NbZrN (P31m)

NbZrN was derived from TiMoN (P31m; itself made from Ta2N by substitution) by replacing Mo by Al, then replacing Ti by Nb, then replacing Al by Zr.

The geometry is from PBE (VASP, 520 eV cutoff) under symmetry constraints. Values from the machine-learned potential PET-OMat-S follow a separate relaxation.

Computing times, on virtual CPUs of a shared server
Method | k-points | One run
PBE (VASP) | 7×7×7 | 1.8 min on 2 CPUs
PET-OMat-S | n/a | under 1 s on 1 CPU
One run is the wall time to compute the 9-atom cell from scratch, at fixed geometry with those k-points, plus any analysis of its bands, orbitals and charges, which differs between methods.

The density of states is a broadened average over interpolated bands, and can be 20% or more from the value at the Fermi level itself.

Property | PBE | PET-OMat-S
Formation energy (eV/atom) | −1.103 | −1.092
Volume per atom (Å³) | 14.68 | 14.85
Bulk modulus (GPa) | n/a | 201
Density of states at E_F (states/eV per atom) | 0.52 | n/a

It has no band gap in PBE, and the states at the Fermi level are mainly Nb d and Zr d.

At 0 K, PET-OMat-S finds no imaginary vibration in a supercell of 72 atoms.

The crystal is trigonal (P31m). Its primitive cell in POSCAR format:
NbZrN
1.0
5.4783 0 0
-2.7392 4.7444 0
0 0 5.0841
N Nb Zr
3 3 3
Direct
0.6667 0.3333 0.5125
0.3333 0.6667 0.5125
0 0 0.9856
0.6656 0.6656 0.7475
0 0.3344 0.7475
0.3344 0 0.7475
0.3337 0.3337 0.2489
0 0.6663 0.2489
0.6663 0 0.2489